Al5N4As (I-4m2)

Al5N4As was modelled from Al5N4P (I-4m2; itself made from AlN by substitution) by replacing P by As.

Structure relaxed by r2SCAN in our DFT code. Relaxed separately: the hybrid HSE06 (our DFT code), PBEsol (our DFT code) and the machine-learned potential PET-OMat-S.

Computing times, on virtual CPUs of a shared AMD EPYC server
Method | k-points | One run
r2SCAN (our DFT code) | 10×10×10 | 81 s on 1 CPU
PBEsol (our DFT code) | 10×10×10 | 53 s on 1 CPU
r2SCAN-L (VASP) | 10×10×10 | not given
HSE06 (our DFT code) | 10×10×10 | 61 s on 12 CPUs
PET-OMat-S | n/a | under 1 s on 1 CPU
One run is the wall time to compute the 10-atom cell from scratch, at fixed geometry with those k-points, plus any analysis of its bands, orbitals and charges, which differs between methods.

HSE06 tends to make a metal's bands too wide and its moments too large, so a GGA is often nearer to measurement. The density of states is a broadened average over interpolated bands, and can be 20% or more from the value at the Fermi level itself.

data_Al5N4As
_symmetry_space_group_name_H-M 'I-4m2'
_symmetry_Int_Tables_number 119
_cell_length_a 3.252
_cell_length_b 3.252
_cell_length_c 23.203
_cell_angle_alpha 90
_cell_angle_beta 90
_cell_angle_gamma 90
loop_
_atom_site_label
_atom_site_fract_x
_atom_site_fract_y
_atom_site_fract_z
N1 0 0.5 0.1329
N2 0.5 0 0.0442
Al1 0 0 0.0885
Al2 0 0 0.3231
Al3 0 0 0.5
As1 0.5 0 0.25

Property | r2SCAN | HSE06 | PBEsol | PET-OMat-S
Formation energy (eV/atom) | −1.176 | −1.069 | −1.047 | −1.051
Volume per atom (Å³) | 12.27 | 12.24 | 12.30 | 12.53
Bulk modulus (GPa) | n/a | n/a | n/a | 150
Density of states at E_F (states/eV per atom) | 0.10 | 0.09 | 0.13 | n/a
Highest phonon at Γ (cm⁻¹) | 759 | 765 | 725 | 699

It has no band gap in r2SCAN. It has none in HSE06 either.

At 0 K, r2SCAN finds no imaginary vibration at the zone centre.